Relaxed structures: SO3

In SO3, one O atom in 24 (site 2 of 3) was replaced by P, Se or Te. All runs used one cell of 32 atoms, in which the atoms and the lattice relaxed.

SO3 (P21/c), relaxed in HSE06+D3(BJ):
{"group": "P2_1/c", "cell": {"a": 6.136, "b": 4.058, "c": 9.081, "beta": 109.47}, "sites": [["O", "4e", 0.0037, 0.7254, 0.1703], ["O", "4e", 0.2793, 0.6895, 0.935], ["O", "4e", 0.2924, 0.138, 0.2056], ["S", "4e", 0.1759, 0.5254, 0.7932]]}

P substituting for O (site 2 of 3) in SO3 (P21/c), 1 in 24, spin-polarized, relaxed in r2SCAN+D3(BJ) (doubtful: the cells may differ in a second way, such as a distortion that only some of them made, so their differences needn't come from the stated change):
32
Lattice="-6.2863 4.1128 -0.2518 -6.2804 -4.1028 -0.1466 3.3682 -0.1142 9.0004" pbc="T T T"
O -8.093 1.216 0.463
O -1.657 1.139 0.656
O -6.622 -1.2 1.449
O -6.669 2.905 1.4
S -7.831 -2.249 1.719
S -7.921 1.89 1.69
O -5.03 0.557 1.794
O -4.982 -3.647 1.866
O -8.891 -1.585 2.367
S -6.014 -0.129 2.532
O -2.636 -1.528 2.645
S 0.276 -0.189 2.744
O -7.288 0.868 2.784
O -0.928 0.868 3.01
O -5.843 3.249 3.714
O -5.835 -0.779 3.765
O -3.804 -3.075 4.949
O -3.535 0.725 4.905
O -8.54 -0.785 5.194
S -9.722 -0.051 5.537
O -2.036 -0.946 5.765
O -0.303 1.282 5.916
S -3.231 -0.08 6.024
O -6.557 1.446 6.004
O -4.343 3.522 6.645
O -4.199 -0.607 6.909
S -1.059 1.714 7.048
S -1.261 -2.095 7.096
O -2.456 1.121 7.224
O -2.43 -2.912 7.4
O -0.917 -1.146 8.102
P -6.816 -1.165 8.315

P substituting for O (site 2 of 3) in SO3 (P21/c), 1 in 24, spin-polarized, relaxed in rVV10 (doubtful: the cells may differ in a second way, such as a distortion that only some of them made, so their differences needn't come from the stated change):
32
Lattice="-6.4776 4.2201 -0.3111 -6.4212 -4.1345 -0.2096 3.5462 -0.1329 8.9764" pbc="T T T"
O -8.247 1.31 0.29
O -1.72 1.104 0.624
O -6.801 -1.204 1.309
O -6.809 3.014 1.292
S -8.099 1.979 1.546
S -8.034 -2.279 1.624
O -5.173 0.579 1.663
O -5.087 -3.619 1.853
O -9.105 -1.601 2.283
S -6.177 -0.102 2.417
O -2.66 -1.554 2.556
O -7.481 0.92 2.679
S 0.293 -0.172 2.767
O -0.966 0.875 3.038
O -5.998 -0.752 3.674
O -6.025 3.336 3.682
O -3.859 -3.159 4.812
O -3.763 0.884 4.783
O -8.708 -0.733 5.044
S -9.962 -0.065 5.325
O -2.128 -0.846 5.482
S -3.379 -0.132 5.728
O -6.648 1.463 5.91
O -0.198 1.34 6.023
O -4.425 3.564 6.554
O -4.293 -0.635 6.722
S -1 1.807 7.145
S -1.058 -2.235 7.227
O -2.372 1.255 7.339
O -2.335 -2.89 7.486
O -0.651 -1.18 8.124
P -6.776 -1.027 8.289

P substituting for O (site 2 of 3) in SO3 (P21/c), 1 in 24, spin-polarized, relaxed in r2SCAN+rVV10 (doubtful: the cells may differ in a second way, such as a distortion that only some of them made, so their differences needn't come from the stated change):
32
Lattice="-6.2229 4.0914 -0.235 -6.2102 -4.0724 -0.161 3.3344 -0.0836 8.8852" pbc="T T T"
O -8.028 1.237 0.437
O -1.669 1.151 0.636
O -6.557 -1.157 1.401
O -6.601 2.927 1.371
S -7.767 -2.201 1.683
O -4.966 0.602 1.746
S -7.856 1.915 1.663
O -4.912 -3.571 1.825
O -8.825 -1.53 2.33
S -5.942 -0.094 2.49
O -2.632 -1.477 2.6
S 0.279 -0.158 2.713
O -7.219 0.895 2.758
O -0.931 0.892 2.99
O -5.748 -0.755 3.714
O -5.775 3.243 3.69
O -3.476 0.741 4.845
O -3.727 -3.06 4.863
O -8.402 -0.781 5.147
S -9.568 -0.02 5.51
O -1.991 -0.935 5.7
O -0.271 1.278 5.85
O -6.485 1.437 5.897
S -3.187 -0.043 5.981
O -4.28 3.493 6.597
O -4.16 -0.603 6.841
S -1.264 -2.075 6.95
S -1.041 1.744 6.959
O -2.44 -2.921 7.235
O -2.431 1.096 7.16
O -0.942 -1.195 8.023
P -6.765 -1.106 8.225

Se substituting for O (site 2 of 3) in SO3 (P21/c), 1 in 24, relaxed in r2SCAN+D3(BJ):
32
Lattice="-6.0866 4.0056 -0.2473 -6.1625 -4.12 0.0311 3.1563 -0.2551 9.3773" pbc="T T T"
O -7.852 0.966 0.736
O -1.656 0.903 0.813
O -6.459 -1.459 1.725
O -6.429 2.635 1.695
S -7.709 -2.456 2.024
O -4.816 0.253 2.041
S -7.684 1.634 1.967
O -4.85 -3.806 2.366
O -8.749 -1.729 2.637
S -5.807 -0.407 2.792
O -2.603 -1.684 2.92
S 0.263 -0.32 3.031
O -7.055 0.612 3.063
O -0.968 0.727 3.196
O -5.633 -1.052 4.029
O -5.723 3.053 4.035
O -3.433 0.683 5.036
O -3.514 -3.438 5.217
O -8.175 -1.045 5.98
O -2.07 -1.015 6.034
S -9.409 -0.055 6.221
O -6.527 1.3 6.223
O -0.416 1.304 6.231
S -3.296 0.042 6.284
O -4.326 -0.613 6.988
S -1.303 2.022 7.079
S -1.432 -1.986 7.165
O 1.838 -0.564 7.207
O -2.645 1.046 7.364
O -2.686 -2.96 7.505
O -1.232 -1.273 8.365
Se -7.04 -1.239 8.858

Se substituting for O (site 2 of 3) in SO3 (P21/c), 1 in 24, relaxed in rVV10:
32
Lattice="-6.0857 4.0789 -0.2342 -6.1629 -4.1974 0.0244 3.1529 -0.2401 9.2702" pbc="T T T"
O -1.694 0.906 0.749
O -7.893 0.995 0.658
O -6.464 -1.497 1.636
O -6.427 2.683 1.625
S -7.721 1.667 1.91
S -7.74 -2.513 1.965
O -4.804 0.257 1.968
O -10.911 0.198 2.082
O -8.792 -1.777 2.594
S -5.799 -0.417 2.739
O -2.651 -1.714 2.864
S 0.274 -0.334 2.996
O -7.086 0.616 3.035
O -0.984 0.732 3.185
O -5.617 -1.074 3.991
O -5.703 3.087 4.02
O -3.457 0.703 4.977
O -3.57 -3.432 5.142
O -8.187 -1.018 5.853
O -2.041 -1.012 5.97
S -9.429 -0.034 6.147
O -0.377 1.362 6.136
S -3.303 0.054 6.243
O -6.477 1.343 6.193
O -4.339 -0.61 6.971
S -1.256 2.077 7.028
S -1.401 -2.016 7.138
O 1.813 -0.548 7.152
O -2.637 1.085 7.348
O -2.681 -2.997 7.482
O -1.194 -1.292 8.355
Se -6.986 -1.22 8.816

Se substituting for O (site 2 of 3) in SO3 (P21/c), 1 in 24, relaxed in r2SCAN+rVV10:
32
Lattice="-6.0477 3.9909 -0.2451 -6.1245 -4.1074 0.0219 3.1431 -0.2433 9.2997" pbc="T T T"
O -7.81 0.965 0.718
O -1.647 0.903 0.799
O -6.41 -1.445 1.697
O -6.383 2.634 1.672
S -7.642 1.637 1.947
S -7.663 -2.44 1.999
O -4.772 0.272 2.024
O -4.805 -3.778 2.337
O -8.701 -1.709 2.611
S -5.761 -0.396 2.771
O -2.597 -1.66 2.895
S 0.273 -0.312 3.011
O -7.014 0.617 3.047
O -0.96 0.733 3.184
O -5.587 -1.05 4.005
O -5.669 3.037 4.012
O -3.415 0.69 4.975
O -3.499 -3.411 5.153
O -8.119 -1.041 5.907
O -2.047 -1.011 5.967
S -9.354 -0.053 6.156
S -3.278 0.042 6.22
O -6.469 1.286 6.164
O -0.4 1.292 6.172
O -4.307 -0.622 6.921
S -1.285 2.015 7.019
S -1.412 -1.98 7.102
O 1.817 -0.567 7.145
O -2.631 1.042 7.306
O -2.67 -2.949 7.444
O -1.212 -1.263 8.301
Se -6.987 -1.227 8.787

Se substituting for O (site 2 of 3) in SO3 (P21/c), 1 in 24, relaxed in HSE06+D3(BJ):
32
Lattice="-6.1297 4.0088 -0.2537 -6.2068 -4.1258 0.0065 3.2013 -0.2326 9.4322" pbc="T T T"
O -7.881 0.989 0.714
O -1.621 0.951 0.799
O -6.489 -1.442 1.728
O -6.483 2.649 1.693
S -7.719 1.643 1.944
S -7.727 -2.439 1.994
O -4.856 0.261 2.036
O -4.894 -3.83 2.334
O -8.769 -1.73 2.605
S -5.852 -0.388 2.777
O -2.599 -1.697 2.901
S 0.255 -0.316 3.017
O -7.089 0.624 3.019
O -0.952 0.738 3.163
O -5.686 -1.018 4.016
O -5.784 3.074 4.014
O -3.431 0.681 5.097
O -3.516 -3.457 5.257
O -8.231 -1.043 6.031
O -2.089 -1.006 6.106
S -9.455 -0.051 6.256
S -3.29 0.057 6.345
O -6.592 1.321 6.253
O -0.426 1.335 6.268
O -4.319 -0.575 7.059
S -1.314 2.041 7.112
S -1.453 -1.987 7.207
O 1.882 -0.551 7.268
O -2.626 1.062 7.396
O -2.693 -2.965 7.522
O -1.255 -1.298 8.413
Se -7.08 -1.239 8.868
